Trigonal HgZn3S2Te2 from first principles

HgZn3S2Te2 was built from CdZn3S2Te2 (R3m; itself made from ZnTe by substitution) by replacing Cd by Hg.

The geometry is from r2SCAN (our DFT code, 500 eV cutoff) under symmetry constraints. Single-point runs followed with the hybrid SCAN0 (VASP). Values from PBEsol (our DFT code) and the machine-learned potential PET-OMAD-S+D3(BJ) follow a separate relaxation.

Computing times, on virtual CPUs of a shared AMD EPYC server
Method | k-points | One run
r2SCAN (our DFT code) | 7×7×7 | 74 s on 1 CPU
PBEsol (our DFT code) | 7×7×7 | 56 s on 1 CPU
r2SCAN+SOC (our DFT code) | 7×7×7 | 2.8 min on 2 CPUs
SCAN0 (VASP) | 4×4×4 | not given
PET-OMAD-S+D3(BJ) | n/a | under 1 s on 1 CPU
One run is the wall time to compute the 8-atom cell from scratch, at fixed geometry with those k-points, plus any analysis of its bands, orbitals and charges, which differs between methods.

Spin-orbit coupling is left out of the properties listed below, though the crystal holds Hg and Te. The formation energy's elemental references include the S8 molecule. SCAN0 is a global hybrid on the meta-GGA SCAN. SCAN0 typically makes a semiconductor's gap 0.7 eV too wide.

The crystal is trigonal (R3m). Its primitive cell in POSCAR format:
HgZn3S2Te2
1.0
2.0664 3.5792 0
-2.0664 3.5792 0
0 -2.3861 13.7319
S Zn Hg Te
2 3 1 2
Direct
0.1815 0.1815 0.5444
0.4425 0.4425 0.3275
0.8637 0.8637 0.5912
0.125 0.125 0.3749
0.3862 0.3862 0.1587
0.6284 0.6284 0.8851
0.9276 0.9276 0.7829
0.6951 0.6951 0.0853

Hg has 4 Te at 2.75 to 2.77 Å.

At 0 K, r2SCAN finds a vibration that is very soft or unstable.

Property | r2SCAN | SCAN0 | PBEsol | PET-OMAD-S+D3(BJ)
Band gap (eV) | 0.00 | 0.91 | 0.00 | n/a
Formation energy (eV/atom) | −0.558 | n/a | −0.429 | −0.412
Volume per atom (Å³) | 25.39 | n/a | 24.81 | 23.89
Bulk modulus (GPa) | n/a | n/a | 55 | 59
Shear modulus (GPa) | n/a | n/a | 21 | 20
Debye temperature from elasticity (K) | n/a | n/a | 213 | 208
Highest TO phonon at Γ (cm⁻¹) | 326 | n/a | 320 | 337

It has no band gap in r2SCAN.